Crystal record: Rb4AgCl5 (Immm)

This crystal was modelled from Na4AgCl5 (Immm) by replacing Na by Rb.

Method
VASP relaxed the cell in PBE, with PBE PAW potentials (Cl, Rb_sv, Ag), a 520 eV cutoff, Gaussian smearing of 0.1 eV. That geometry also served for the hybrid PBE0@PBE (GPAW). A copy was also relaxed with the machine-learned potential PET-OMat-S.

Computing times, on virtual CPUs of a shared server
Method | k-points | One run
PBE (VASP) | 6×6×6 | not given
PBE0@PBE (GPAW) | 3×3×3 | 9.7 min on 4 CPUs
PET-OMat-S | n/a | under 1 s on 1 CPU
One run is the wall time to compute the 10-atom cell from scratch, at fixed geometry with those k-points, plus any analysis of its bands, orbitals and charges, which differs between methods.

A machine-learned potential finds that this structure, once disturbed, distorts and gains at least 21 meV per atom.

Properties
Band gap (eV): PBE gives 2.77, PBE0@PBE gives 5.09
Formation energy (eV/atom): PBE gives −1.631, PET-OMat-S gives −1.750
Volume per atom (Å³): PBE gives 33.82, PET-OMat-S gives 33.83
Harmonic-mean electron mass (m_e): PBE gives 0.568

In PBE the gap is direct; the valence edge is mainly Ag d and Cl p.

Stability
At 0 K, PET-OMat-S finds it unstable, with imaginary vibration at the zone centre (down to 78i cm⁻¹).

Structure
The crystal is orthorhombic (Immm). Its primitive cell in extended XYZ format, in Å:
10
Lattice="0 0 -4.4826 -6.5916 0 0 -3.2958 11.4473 -2.2413" pbc="T T T"
Rb -3.296 2.218 -2.241
Rb -6.592 4.368 -4.483
Rb -3.296 7.079 -2.241
Rb -6.592 9.23 -4.483
Cl -6.592 6.777 -2.241
Cl -3.296 9.639 -4.483
Cl -3.296 0 0
Cl -6.592 1.808 -2.241
Cl -3.296 4.67 -4.483
Ag 0 0 0

Rb has 6 Cl at 3.15 to 3.40 Å; Ag has 6 Cl at 2.88 to 3.30 Å.